Cu2SbTe3 (Cc)

The starting structure is a calculated one from the Alexandria database (agm005849842).

How was it computed?
r2SCAN: meta-GGA DFT (our DFT code), gave the structure
HSE06: hybrid DFT (our DFT code), at the r2SCAN geometry
PBEsol: plane-wave DFT (our DFT code), relaxed for itself

Computing times, on virtual CPUs of a shared AMD EPYC server
Method | k-points | One run
r2SCAN (our DFT code) | 5×5×5 | 2 min on 2 CPUs
r2SCAN (VASP) | 5×5×5 | not given
PBEsol (our DFT code) | 5×5×5 | 2.3 min on 1 CPU
mBEEF (VASP) | 5×5×5 | not given
HSE06 (our DFT code) | 5×5×5 | 1.9 min on 12 CPUs
One run is the wall time to compute the 12-atom cell from scratch, at fixed geometry with those k-points, plus any analysis of its bands, orbitals and charges, which differs between methods.

HSE06 tends to make a metal's bands too wide and its moments too large, so a GGA is often nearer to measurement. The density of states is a broadened average over interpolated bands, and can be 20% or more from the value at the Fermi level itself.

Where are the atoms?
data_Cu2SbTe3
_symmetry_space_group_name_H-M 'Cc'
_symmetry_Int_Tables_number 9
_cell_length_a 7.035
_cell_length_b 14.575
_cell_length_c 7.09
_cell_angle_alpha 90
_cell_angle_beta 107.86
_cell_angle_gamma 90
loop_
_atom_site_label
_atom_site_fract_x
_atom_site_fract_y
_atom_site_fract_z
Cu1 0.4996 0.4231 0.4997
Cu2 0.4937 0.7316 0.4952
Sb1 0.0185 0.5974 0.4731
Te1 0.1239 0.3815 0.3884
Te2 0.1226 0.2231 0.8702
Te3 0.093 0.0782 0.3769

What does the calculation predict?
Property | Method and value
Formation energy (eV/atom) | r2SCAN gives −0.039, PBEsol gives 0.029
Volume per atom (Å³) | r2SCAN gives 28.83, PBEsol gives 27.39
Bulk modulus (GPa) | PBEsol gives 39
Density of states within 0.4 eV of E_F (states/eV per atom) | r2SCAN gives 0.49, HSE06 gives 0.43, PBEsol gives 0.46
Shear modulus (GPa) | PBEsol gives 10
Debye temperature from elasticity (K) | PBEsol gives 137
Highest phonon at Γ (cm⁻¹) | PBEsol gives 202

It has no band gap in r2SCAN, and the states at the Fermi level are mainly Te p and Cu d. It has none in HSE06 either. The machine-learned potential SevenNet-l3i5 has no result, as it relaxes the parent to another structure.

What is known of its stability?
At 0 K, PBEsol finds no imaginary vibration at the zone centre.